Relaxed structures: InScO3

Films of InScO3 were cut with (001) or (100) faces. Each has the bulk's composition, and bare surfaces. Indices refer to the conventional cell of the ordered crystal (C2/m). The in-plane lattice was held at the bulk's, and all atoms relaxed.

The (100) surface of InScO3 (C2/m), 11.5 Å film, relaxed in PBEsol (VASP):
20
Lattice="3.2124 0 0 0 6.8251 0 0 0 23.4871" pbc="T T F"
O 1.606 4.836 6.74
O 1.606 2.076 6.824
Sc 0 3.482 7.118
In 1.606 0.036 7.344
O 0 6.769 8.627
O 0 3.592 9.096
In 1.606 3.525 10.403
Sc 0 0.119 10.604
O 1.606 1.4 10.728
O 1.606 5.497 11.244
O 0 3.195 12.243
O 0 0.468 12.76
Sc 1.606 1.749 12.884
In 0 5.168 13.084
O 1.606 5.101 14.391
O 1.606 1.924 14.86
In 0 1.831 16.143
Sc 1.606 5.211 16.369
O 0 3.857 16.747
O 0 6.617 16.663
